Trigonal Ga4TeSe3 from first principles

Ga4TeSe3 was built from Ga4TeSe3 (Pm; itself made from GaSe by substitution) by rearranging the Se and Te atoms into a pattern of space group R3m.

Method
VASP relaxed the cell in HSE06+D3, with PBE PAW potentials (Ga_d, Se, Te_GW), a 450 eV cutoff, Gaussian smearing of 0.02 eV, 25% exact exchange screened at 0.2 1/Å, and energies, forces and stresses corrected to twice the k-points along each axis by r2SCAN's change. A copy was also relaxed with r2SCAN+D3(BJ) (VASP) and the machine-learned potential SevenNet-0+D3(BJ).

Computing times, on virtual CPUs of a shared Intel Xeon server
Method | k-points | One run
HSE06+D3 (VASP) | 2×2×2 | not given
r2SCAN+D3(BJ) (VASP) | 4×4×4 | not given
GLLB-SC (GPAW) | 4×4×4 | 2.7 min on 2 CPUs
SCAN+rVV10 (VASP) | 4×4×4 | not given
B1WC (VASP) | 2×2×2 | not given
SevenNet-0+D3(BJ) | n/a | under 1 s on 1 CPU
One run is the wall time to compute the 16-atom cell from scratch, at fixed geometry with those k-points, plus any analysis of its bands, orbitals and charges, which differs between methods. Semilocal runs correct the energies, forces and stresses of HSE06+D3 (VASP) for a coarse k-mesh, and a single run's time leaves them out.

Spin-orbit coupling is left out of the properties listed below, though the crystal holds Te. HSE06+D3 (VASP): In tests on layered crystals, this functional mostly had a layer's own lattice within 1%, but put the layers 2 to 3% too far apart. The HSE06+D3 k-mesh is coarse, which can put its gap about 0.05 eV off.

Properties
Property | HSE06+D3 | r2SCAN+D3(BJ) | SevenNet-0+D3(BJ)
Band gap (eV) | 1.66 | 1.18 | n/a
Formation energy (eV/atom) | n/a | −0.602 | −0.517
Volume per atom (Å³) | 26.51 | 26.03 | 25.93
Bulk modulus (GPa) | n/a | n/a | 30

In HSE06+D3 the gap is direct in this ordered cell. Rev-vdW-DF2 in the program VASP disagrees on the band gap, giving 0.51 eV. LDA in the program GPAW disagrees on the band gap, giving 0.63 eV.

Stability
At 0 K, SevenNet-0+D3(BJ) finds no imaginary vibration in a supercell of 64 atoms.

Structure
data_Ga4TeSe3
_symmetry_space_group_name_H-M 'R3m'
_symmetry_Int_Tables_number 160
_cell_length_a 7.679
_cell_length_b 7.679
_cell_length_c 24.917
_cell_angle_alpha 90
_cell_angle_beta 90
_cell_angle_gamma 120
loop_
_atom_site_label
_atom_site_fract_x
_atom_site_fract_y
_atom_site_fract_z
Ga1 0.326 0.163 0.1176
Ga2 0.3261 0.163 0.2158
Ga3 0 0 0.4512
Ga4 0 0 0.5496
Se1 0.1671 0.3341 0.0726
Se2 0.1664 0.3327 0.2611
Te1 0 0 0.7306
Te2 0 0 0.9363